Trigonal NaCrTe2 from first principles

NaCrTe2 was modelled from NaCrSe2 (P-3m1) by replacing Se by Te.

How was it computed?
Structure relaxed by PBEsol in the program VASP. Also run on that structure: the hybrid HSE06 (our DFT code) and PBEsol+U+SOC (VASP; U = 3.7 eV on Cr d).

Computing times, on virtual CPUs of a shared AMD EPYC server
Method | k-points | One run
PBEsol (VASP) | 9×9×4 | not given
PBEsol+U+SOC (VASP) | 9×9×4 | not given
MGGAC (VASP) | 9×9×4 | not given
r2SCAN (our DFT code) | 9×9×4 | 42 s on 1 CPU
HSE06 (our DFT code) | 5×5×2 | 55 s on 1 CPU
HISS (our DFT code) | 5×5×2 | 61 s on 1 CPU
RPA@r2SCAN (VASP) | n/a | not given
PBEsol+DMFT (w2dynamics) | 14×14×6 | not given
One run is the wall time to compute the 4-atom cell from scratch, at fixed geometry with those k-points, plus any analysis of its bands, orbitals and charges, which differs between methods. The RPA's time for a cell covers about twenty starts of its program, on the primitive cell and several k-meshes, which count as one run. DMFT's k-points and times are for primitive cells, which can have fewer atoms, and one run covers its bands and all the iterations of its loop.

Bulk NaCrTe2 was computed with parallel spins. At its relaxed geometry under PBEsol, the lower of two antiparallel starts ends within 15 meV per magnetic atom, so the true order is left open.

Where are the atoms?
{"space_group": "P-3m1 (No. 164)", "abc_angstrom": [4.014, 4.014, 7.276], "angles": [90, 90, 120], "sites": [["Na", "1a", 0, 0, 0], ["Cr", "1b", 0, 0, 0.5], ["Te", "2d", 0.3333, 0.6667, 0.3029]]}

What does the calculation predict?
Property | Method and value
Band gap (eV) | PBEsol gives 0.18, HSE06 gives 0.62, PBEsol+U+SOC gives 0.00
Formation energy (eV/atom) | PBEsol gives −0.456
Spin moment per atom (μB) | PBEsol gives 0.75, HSE06 gives 0.75, PBEsol+U+SOC gives 0.76
Volume per atom (Å³) | PBEsol gives 25.38

The PBEsol gap is so narrow that the bands may be crossed or inverted. r2SCAN in our DFT code disagrees on the formation energy, giving −0.766 eV/atom. Dynamical mean-field theory (PBEsol+DMFT in w2dynamics; U = 4.5 eV and J = 0.7 eV on Cr d; a static U of 2 eV on Te p) describes the paramagnet at 600 K. Such results depend on U and J, and a gap is typically 0.6 eV off. The paramagnet is an insulator, whose states are 7% Cr d just below the gap and 46% just above. It has a gap of about 0.5 eV and unscreened d moments of up to 3.3 μB.

What has been measured?
The measured lattice constant a is 4.0053 Å (Wang et al., 2021), while PBEsol gives 4.014 Å. The measured lattice constant c is 7.4485 Å (Wang et al., 2021), while PBEsol gives 7.276 Å. The measured saturation moment per atom is 0.65 μB at 2 K (Huang et al., 2022; it includes the orbital moment), while PBEsol gives 0.75 μB.

What is known of its stability?
At 0 K, PBEsol finds no imaginary vibration at the zone centre. The RPA's numerical error is about 5 meV per atom in a crystal with a clear gap and 15 in one without (40 in a magnetic metal), or at times three times that, so it doesn't resolve smaller differences. Its formation energies count from magnetic elements whose own energies can be 0.1 to 0.2 eV per atom off. In RPA@r2SCAN (VASP), at the PBEsol geometry and so with some strain energy, this crystal's formation energy from the elements is −0.725 eV/atom.